Relaxed structures: PbTiN2

Superlattices of PbTiN2 and PbHfN2 were built with (010) interfaces. Each has n planes of Ti and then n of Hf, and n was varied. Each stands free: its atoms and lattice relaxed, so the two kinds of layer share one in-plane lattice. The two pure crystals are given unstrained, in the same structure.

PbTiN2 (Ima2), relaxed in PBEsol:
{"group": "Ima2", "cell": {"a": 5.914, "b": 8.028, "c": 5.274}, "sites": [["N", "4a", 0, 0, 0.3864], ["N", "4b", 0.25, 0.149, 0.9003], ["Pb", "4b", 0.25, 0.6125, 0.2037], ["Ti", "4b", 0.25, 0.132, 0.2596]]}

PbHfN2 (Ima2), relaxed in PBEsol:
{"group": "Ima2", "cell": {"a": 6.13, "b": 8.292, "c": 5.571}, "sites": [["Hf", "4b", 0.25, 0.1323, 0.2572], ["N", "4a", 0, 0, 0.4038], ["N", "4b", 0.25, 0.1394, 0.8907], ["Pb", "4b", 0.25, 0.6074, 0.1983]]}
